Relaxed structures: HfCoGa

Films of HfCoGa with (10-10) faces were cut to different thicknesses. Each has the bulk's composition, and bare surfaces. Indices refer to the conventional cell of the ordered crystal (P-62m). The in-plane lattice was held at the bulk's, and all atoms relaxed.

HfCoGa (P-62m), relaxed in PBEsol (GPAW):
{"group": "P-62m", "cell": {"a": 6.873, "c": 3.268}, "sites": [["Co", "1b", 0, 0, 0.5], ["Co", "2c", "1/3", "2/3", 0], ["Ga", "3f", 0, 0.2639, 0], ["Hf", "3g", 0, 0.5992, 0.5]]}

The (10-10) surface of HfCoGa (P-62m), 6.0 Å film, relaxed in PBEsol (GPAW):
9
Lattice="6.8731 0 0 0 3.2679 0 0 0 17.7716" pbc="T T F"
Hf 1.967 1.634 6.677
Co 0.061 0 7.002
Ga 4.428 0 7.257
Ga 1.604 0 8.886
Co 3.333 1.634 8.886
Hf 6.208 1.634 8.886
Ga 4.428 0 10.514
Co 0.061 0 10.77
Hf 1.967 1.634 11.095

The (10-10) surface of HfCoGa (P-62m), 11.9 Å film, relaxed in PBEsol (GPAW):
18
Lattice="6.8731 0 0 0 3.2679 0 0 0 23.724" pbc="T T F"
Hf 2.004 1.634 6.737
Co 0.074 0 7.007
Ga 4.466 0 7.097
Co 3.413 1.634 8.813
Hf 6.188 1.634 8.856
Ga 1.623 0 8.996
Ga 4.297 0 10.417
Co 6.843 0 10.868
Hf 2.021 1.634 11.329
Hf 5.457 1.634 12.395
Co 3.406 0 12.856
Ga 0.86 0 13.307
Ga 5.06 0 14.728
Hf 2.752 1.634 14.868
Co 6.85 1.634 14.911
Ga 1.03 0 16.627
Co 3.511 0 16.717
Hf 5.441 1.634 16.987

The (10-10) surface of HfCoGa (P-62m), 17.9 Å film, relaxed in PBEsol (GPAW):
27
Lattice="6.8731 0 0 0 3.2679 0 0 0 29.6764" pbc="T T F"
Hf 2.01 1.634 6.733
Co 0.084 0 7.006
Ga 4.479 0 7.102
Co 3.423 1.634 8.812
Hf 6.2 1.634 8.861
Ga 1.631 0 8.992
Ga 4.326 0 10.423
Co 6.856 0 10.871
Hf 2.045 1.634 11.312
Hf 5.464 1.634 12.438
Co 3.416 0 12.856
Ga 0.869 0 13.274
Ga 5.043 0 14.838
Hf 2.733 1.634 14.838
Co 6.846 1.634 14.838
Ga 0.869 0 16.402
Co 3.416 0 16.82
Hf 5.464 1.634 17.238
Hf 2.045 1.634 18.364
Co 6.856 0 18.806
Ga 4.326 0 19.253
Ga 1.631 0 20.684
Hf 6.2 1.634 20.815
Co 3.423 1.634 20.864
Ga 4.479 0 22.574
Co 0.084 0 22.671
Hf 2.01 1.634 22.943
